Relaxed structures: Sr3ZnTa2O9

In Sr3ZnTa2O9, a fraction x of the Ta atoms was replaced by Nb. Every composition used one cell of 15 atoms with 2 of these sites, and the atoms and the lattice relaxed.

Sr3ZnTa2O9 (P-3m1), unstable to distortion according to a learned potential, relaxed in HSE06 (VASP):
{"group": "P-3m1", "cell": {"a": 5.675, "c": 6.989}, "sites": [["O", "3e", 0, 0.5, 0], ["O", "6i", 0.1706, 0.3412, 0.6748], ["Sr", "1a", 0, 0, 0], ["Sr", "2d", "1/3", "2/3", 0.3405], ["Ta", "2d", "1/3", "2/3", 0.8238], ["Zn", "1b", 0, 0, 0.5]]}

Sr3ZnTa2O9 (P-3m1), unstable to distortion according to a learned potential, relaxed in PBEsol (Quantum ESPRESSO):
{"group": "P-3m1", "cell": {"a": 5.651, "c": 6.963}, "sites": [["O", "3e", 0, 0.5, 0], ["O", "6i", 0.1693, 0.3386, 0.6735], ["Sr", "1a", 0, 0, 0], ["Sr", "2d", "1/3", "2/3", 0.3412], ["Ta", "2d", "1/3", "2/3", 0.8234], ["Zn", "1b", 0, 0, 0.5]]}

Sr3ZnTa2O9 (P-3m1), unstable to distortion according to a learned potential, relaxed in r2SCAN (VASP):
{"group": "P-3m1", "cell": {"a": 5.678, "c": 6.992}, "sites": [["O", "3e", 0, 0.5, 0], ["O", "6i", 0.1699, 0.3398, 0.6738], ["Sr", "1a", 0, 0, 0], ["Sr", "2d", "1/3", "2/3", 0.3404], ["Ta", "2d", "1/3", "2/3", 0.8232], ["Zn", "1b", 0, 0, 0.5]]}

Sr3ZnTaNbO9 (P3m1), unstable to distortion according to a learned potential, relaxed in PBEsol (Quantum ESPRESSO):
{"group": "P3m1", "cell": {"a": 5.65, "c": 6.955}, "sites": [["Nb", "1b", "1/3", "2/3", 0.82], ["O", "3d", 0.0006, 0.5003, 0.0017], ["O", "3d", 0.169, 0.3379, 0.6754], ["O", "3d", 0.3394, 0.1697, 0.3283], ["Sr", "1a", 0, 0, 0], ["Sr", "1b", "1/3", "2/3", 0.333], ["Sr", "1c", "2/3", "1/3", 0.6571], ["Ta", "1c", "2/3", "1/3", 0.1756], ["Zn", "1a", 0, 0, 0.4983]]}

Sr3ZnTaNbO9 (P3m1), unstable to distortion according to a learned potential, relaxed in r2SCAN (VASP):
{"group": "P3m1", "cell": {"a": 5.677, "c": 6.983}, "sites": [["Nb", "1b", "1/3", "2/3", 0.8201], ["O", "3d", 0.1697, 0.3394, 0.6749], ["O", "3d", 0.3401, 0.17, 0.3276], ["O", "3d", 0.5, 0.0001, 0.0011], ["Sr", "1a", 0, 0, 0.0008], ["Sr", "1b", "1/3", "2/3", 0.3344], ["Sr", "1c", "2/3", "1/3", 0.6591], ["Ta", "1c", "2/3", "1/3", 0.176], ["Zn", "1a", 0, 0, 0.4985]]}

Sr3ZnNb2O9 (P-3m1), unstable to distortion according to a learned potential, relaxed in HSE06 (VASP):
{"group": "P-3m1", "cell": {"a": 5.667, "c": 6.968}, "sites": [["Nb", "2d", "1/3", "2/3", 0.8217], ["O", "3e", 0, 0.5, 0], ["O", "6i", 0.1708, 0.3416, 0.675], ["Sr", "1a", 0, 0, 0], ["Sr", "2d", "1/3", "2/3", 0.3345], ["Zn", "1b", 0, 0, 0.5]]}

Sr3ZnNb2O9 (P-3m1), unstable to distortion according to a learned potential, relaxed in PBEsol (Quantum ESPRESSO):
{"group": "P-3m1", "cell": {"a": 5.648, "c": 6.945}, "sites": [["Nb", "2d", "1/3", "2/3", 0.8212], ["O", "3e", 0, 0.5, 0], ["O", "6i", 0.1693, 0.3386, 0.6735], ["Sr", "1a", 0, 0, 0], ["Sr", "2d", "1/3", "2/3", 0.335], ["Zn", "1b", 0, 0, 0.5]]}

Sr3ZnNb2O9 (P-3m1), unstable to distortion according to a learned potential, relaxed in r2SCAN (VASP):
{"group": "P-3m1", "cell": {"a": 5.676, "c": 6.976}, "sites": [["Nb", "2d", "1/3", "2/3", 0.821], ["O", "3e", 0, 0.5, 0], ["O", "6i", 0.1699, 0.3397, 0.6736], ["Sr", "1a", 0, 0, 0], ["Sr", "2d", "1/3", "2/3", 0.335], ["Zn", "1b", 0, 0, 0.5]]}
